Relaxed structures: AgPS4

One point defect at a time was put into AgPS4: S vacancy (site 2 of 4); Ag vacancy (site 2 of 2). The perfect cell has 36 atoms. Its lattice was held, and the atoms relaxed.

AgPS4 (P-1), relaxed in r2SCAN+D3(BJ):
{"group": "P-1", "cell": {"a": 5.81, "b": 6.904, "c": 7.743, "alpha": 98.15, "beta": 93.01, "gamma": 98.05}, "sites": [["Ag", "1a", 0, 0, 0], ["Ag", "1h", 0.5, 0.5, 0.5], ["P", "2i", 0.2041, 0.2664, 0.738], ["S", "2i", 0.1049, 0.7418, 0.1502], ["S", "2i", 0.1788, 0.2404, 0.4718], ["S", "2i", 0.3289, 0.0356, 0.8305], ["S", "2i", 0.4198, 0.5313, 0.7988]]}

AgPS4 (P-1), relaxed in rVV10:
{"group": "P-1", "cell": {"a": 5.789, "b": 6.92, "c": 7.774, "alpha": 98.62, "beta": 94.27, "gamma": 97.14}, "sites": [["Ag", "1a", 0, 0, 0], ["Ag", "1h", 0.5, 0.5, 0.5], ["P", "2i", 0.1975, 0.2688, 0.7357], ["S", "2i", 0.1152, 0.7396, 0.1538], ["S", "2i", 0.1673, 0.2435, 0.4668], ["S", "2i", 0.3305, 0.0353, 0.8282], ["S", "2i", 0.4156, 0.536, 0.802]]}

AgPS4 (P-1), relaxed in r2SCAN+D4:
{"group": "P-1", "cell": {"a": 5.83, "b": 6.938, "c": 7.937, "alpha": 79.65, "beta": 89.88, "gamma": 80.9}, "sites": [["Ag", "1a", 0, 0, 0], ["Ag", "1h", 0.5, 0.5, 0.5], ["P", "2i", 0.22, 0.7435, 0.7425], ["S", "2i", 0.0906, 0.2554, 0.1409], ["S", "2i", 0.1978, 0.7765, 0.4822], ["S", "2i", 0.3339, 0.9733, 0.8277], ["S", "2i", 0.4412, 0.4788, 0.7983]]}

A neutral S vacancy (site 2 of 4) in AgPS4 (P-1), 36-atom cell, spin-polarized, relaxed in r2SCAN+D3(BJ):
35
Lattice="6.9461 6.6501 -0.4166 5.6306 -1.251 -8.0722 -4.8035 5.8695 -7.2625" pbc="T T T"
S 4.599 8.299 -14.654
S 1.736 6.382 -14.106
P 5.63 6.662 -13.774
Ag 5.999 9.736 -12.385
Ag 10.095 8.257 -12.015
S 5.767 7.251 -11.893
S 3.358 9.869 -11.725
S 1.678 3.483 -11.579
S 0.197 6.598 -11.09
P 2.964 10.791 -10.093
P 7.531 3.388 -9.944
P 1.851 3.496 -9.529
S 8.484 5.121 -9.503
S 2.883 1.756 -9.237
S 1.381 10.411 -8.991
S 5.826 3.534 -8.869
S -2.852 5.543 -8.879
S 2.824 5.137 -8.835
S 0.067 3.597 -8.572
Ag 6.786 5.452 -7.838
Ag 2.196 12.38 -7.666
Ag 0.897 5.596 -7.519
S 10.761 5.626 -6.946
S 7.703 7.356 -6.741
S 1.79 7.599 -6.634
S 3.751 2.37 -6.318
S 4.995 5.823 -6.328
S 4.896 9.261 -6.306
S -0.933 6.14 -6.084
P 4.787 0.695 -5.834
P 5.913 7.567 -5.796
Ag 3.429 2.59 -3.825
S 1.616 4.183 -3.788
S 6.057 7.748 -3.777
S 3.093 2.972 -1.253

A neutral S vacancy (site 2 of 4) in AgPS4 (P-1), 36-atom cell, spin-polarized, relaxed in rVV10:
35
Lattice="6.8678 6.6332 -0.4458 5.6867 -1.3425 -8.1556 -4.7466 5.8874 -7.2008" pbc="T T T"
S 4.668 8.2 -14.686
S 1.851 6.352 -14.14
P 5.699 6.524 -13.766
Ag 5.955 9.679 -12.315
Ag 10.115 8.16 -12.117
S 5.796 7.122 -11.86
S 3.3 9.716 -11.708
S 1.766 3.444 -11.642
S 0.384 6.687 -11.074
P 7.529 3.333 -10.088
P 2.917 10.686 -10.068
P 1.909 3.445 -9.568
S 8.528 5.064 -9.629
S 2.959 1.681 -9.253
S 5.784 3.5 -9.033
S 1.316 10.327 -8.94
S 2.885 5.102 -8.835
S -2.784 5.466 -8.831
S 0.075 3.545 -8.647
Ag 6.798 5.412 -7.929
Ag 2.144 12.355 -7.616
Ag 0.922 5.541 -7.487
S 10.686 5.569 -6.997
S 7.748 7.321 -6.774
S 1.843 7.556 -6.525
S 3.779 2.367 -6.403
S 4.994 5.779 -6.364
S 4.891 9.249 -6.375
S -0.941 6.08 -6.015
P 4.845 0.673 -5.893
P 5.927 7.546 -5.826
Ag 3.514 2.661 -3.867
S 1.605 4.204 -3.878
S 6.076 7.734 -3.784
S 2.987 2.934 -1.266

A neutral S vacancy (site 2 of 4) in AgPS4 (P-1), 36-atom cell, spin-polarized, relaxed in r2SCAN+D4 (doubtful):
35
Lattice="7.0525 6.7213 -0.1228 5.437 -1.3299 -8.0916 -4.9817 5.7098 -7.4374" pbc="T T T"
S 4.156 8.086 -14.664
S 1.325 6.104 -14.239
Ag 6.053 9.489 -12.346
S 5.486 7.071 -11.958
Ag 9.95 8.166 -11.82
S 1.476 3.353 -11.633
S 3.357 9.869 -11.537
S -0.311 6.269 -11.278
P 2.928 10.786 -9.925
P 7.433 3.355 -9.836
P 1.725 3.41 -9.582
S 8.322 5.132 -9.4
S 2.822 1.699 -9.326
S 2.674 5.094 -8.96
S -3.03 5.467 -8.928
S 1.333 10.414 -8.825
S 5.77 3.417 -8.683
S -0.012 3.478 -8.541
Ag 6.66 5.373 -7.691
Ag 0.78 5.528 -7.584
Ag 2.144 12.307 -7.501
S 10.693 5.544 -6.721
S 1.624 7.569 -6.748
S 7.57 7.278 -6.616
S 3.451 2.219 -6.4
S 4.888 5.701 -6.142
S -1.022 6.026 -6.102
S 4.743 9.139 -6.118
P 4.498 0.603 -5.843
P -0.143 7.84 -5.758
P 5.795 7.459 -5.631
Ag 3.129 2.451 -3.812
S 1.629 4.294 -3.66
S 6.034 7.661 -3.623
S 3.282 3.081 -1.194

A neutral Ag vacancy (site 2 of 2) in AgPS4 (P-1), 36-atom cell, spin-polarized, relaxed in r2SCAN+D3(BJ):
{"group": "P-1", "cell": {"a": 9.625, "b": 9.921, "c": 10.501, "alpha": 76.55, "beta": 85.07, "gamma": 69.04}, "sites": [["Ag", "1e", 0.5, 0.5, 0], ["Ag", "2i", 0.1846, 0.1821, 0.826], ["Ag", "2i", 0.1865, 0.1305, 0.3295], ["P", "2i", 0.0086, 0.5375, 0.7495], ["P", "2i", 0.3147, 0.8257, 0.9445], ["P", "2i", 0.3671, 0.8061, 0.4523], ["S", "2i", 0.0657, 0.4183, 0.9444], ["S", "2i", 0.0671, 0.7201, 0.7077], ["S", "2i", 0.1209, 0.387, 0.6455], ["S", "2i", 0.145, 0.902, 0.4154], ["S", "2i", 0.2047, 0.9989, 0.0227], ["S", "2i", 0.2155, 0.3678, 0.2761], ["S", "2i", 0.2462, 0.6511, 0.0093], ["S", "2i", 0.2708, 0.9187, 0.7392], ["S", "2i", 0.4148, 0.7415, 0.6563], ["S", "2i", 0.4402, 0.9717, 0.3576], ["S", "2i", 0.4626, 0.269, 0.0247], ["S", "2i", 0.4866, 0.6198, 0.3965]]}

A neutral Ag vacancy (site 2 of 2) in AgPS4 (P-1), 36-atom cell, spin-polarized, relaxed in rVV10:
{"group": "P-1", "cell": {"a": 9.559, "b": 10.033, "c": 10.442, "alpha": 76.85, "beta": 84.44, "gamma": 69.37}, "sites": [["Ag", "1e", 0.5, 0.5, 0], ["Ag", "2i", 0.1845, 0.1802, 0.8231], ["Ag", "2i", 0.1885, 0.1318, 0.3292], ["P", "2i", 0.0087, 0.5349, 0.7436], ["P", "2i", 0.3135, 0.8256, 0.9493], ["P", "2i", 0.3689, 0.8041, 0.4455], ["S", "2i", 0.0677, 0.4177, 0.9422], ["S", "2i", 0.0715, 0.716, 0.699], ["S", "2i", 0.1224, 0.3822, 0.6379], ["S", "2i", 0.1426, 0.9027, 0.4128], ["S", "2i", 0.201, 0.0019, 0.0261], ["S", "2i", 0.2193, 0.3708, 0.2797], ["S", "2i", 0.2406, 0.6524, 0.0147], ["S", "2i", 0.2705, 0.9154, 0.7396], ["S", "2i", 0.418, 0.7379, 0.6534], ["S", "2i", 0.4471, 0.9687, 0.3516], ["S", "2i", 0.4607, 0.2683, 0.0187], ["S", "2i", 0.485, 0.6176, 0.3872]]}

A neutral Ag vacancy (site 2 of 2) in AgPS4 (P-1), 36-atom cell, spin-polarized, relaxed in r2SCAN+D4:
{"group": "P-1", "cell": {"a": 9.743, "b": 9.839, "c": 10.618, "alpha": 75.87, "beta": 87.7, "gamma": 71.51}, "sites": [["Ag", "1e", 0.5, 0.5, 0], ["Ag", "2i", 0.1787, 0.1849, 0.8296], ["Ag", "2i", 0.1837, 0.131, 0.33], ["P", "2i", 0.0035, 0.5401, 0.7529], ["P", "2i", 0.3236, 0.8236, 0.9397], ["P", "2i", 0.3611, 0.8094, 0.4557], ["S", "2i", 0.0605, 0.4188, 0.9479], ["S", "2i", 0.0628, 0.7253, 0.7118], ["S", "2i", 0.1107, 0.3944, 0.6522], ["S", "2i", 0.1437, 0.8981, 0.4145], ["S", "2i", 0.2154, 0.3702, 0.2771], ["S", "2i", 0.2201, 0.9895, 0.0193], ["S", "2i", 0.2551, 0.6458, 0.0034], ["S", "2i", 0.2774, 0.9206, 0.7356], ["S", "2i", 0.411, 0.744, 0.659], ["S", "2i", 0.43, 0.9802, 0.3612], ["S", "2i", 0.4584, 0.2674, 0.0273], ["S", "2i", 0.4799, 0.6285, 0.4025]]}
